Orthorhombic CuCo6Ga5 from first principles

This crystal was built from MnCo6Ga5 (Cmmm) by replacing Mn by Cu.

How was it computed?
VASP relaxed the cell in r2SCAN, with PBE PAW potentials (Co, Cu, Ga_d), a 500 eV cutoff, Gaussian smearing of 0.1 eV. That geometry also served for SOGGA (VASP). A copy was also relaxed with PBEsol (VASP) and the machine-learned potential PET-OMat-S.

Computing times, on virtual CPUs of a shared Intel Xeon server
Method | k-points | One run
r2SCAN (VASP) | 8×8×6 | not given
r2SCAN (GPAW) | 8×8×6 | 6.3 min on 8 CPUs
PBEsol (VASP) | 8×8×6 | not given
SOGGA (VASP) | 8×8×6 | not given
PET-OMat-S | n/a | under 1 s on 1 CPU
PBEsol+DMFT (w2dynamics) | 10×6×10 | not given
One run is the wall time to compute the 12-atom cell from scratch, at fixed geometry with those k-points, plus any analysis of its bands, orbitals and charges, which differs between methods. DMFT's k-points and times are for primitive cells, which can have fewer atoms, and one run covers its bands and all the iterations of its loop.

The properties listed below are for a state with no moment on Co. SOGGA is a GGA for solids, which keeps the gradient expansion to second order. The density of states is a broadened average over interpolated bands, and can be 20% or more from the value at the Fermi level itself.

What does the calculation predict?
Method | Formation energy (eV/atom) | Volume per atom (Å³) | Bulk modulus (GPa) | Density of states within 0.4 eV of E_F (states/eV per atom)
r2SCAN | −0.133 | 11.38 | n/a | 0.53
PBEsol | −0.274 | 11.32 | n/a | 0.67
PET-OMat-S | −0.209 | 11.82 | 174 | n/a
SOGGA | n/a | n/a | n/a | 0.69

It has no band gap in r2SCAN, and the states at the Fermi level are mainly Co d. Dynamical mean-field theory (PBEsol+DMFT in w2dynamics; U = 7.3 eV and J = 0.88 eV on Co d) describes the paramagnet at 600 K. Such results depend on U and J. The paramagnet is a Fermi liquid. It has a mass enhancement of 1.5 and no large unscreened d moment.

What is known of its stability?
At 0 K, PET-OMat-S finds no imaginary vibration at the zone centre.

Where are the atoms?
The crystal is orthorhombic (Cmmm). Its primitive cell in POSCAR format:
CuCo6Ga5
1.0
0 -2.0017 -6.0125
0 -2.0017 6.0125
-5.6753 0 0
Cu Co Ga
1 6 5
Direct
0 0 0
0.5 0.5 0.2565
0.5 0.5 0.7435
0.8312 0.1688 0.2492
0.1688 0.8312 0.7508
0.1688 0.8312 0.2492
0.8312 0.1688 0.7508
0 0 0.5
0.6608 0.3392 0
0.3392 0.6608 0
0.6672 0.3328 0.5
0.3328 0.6672 0.5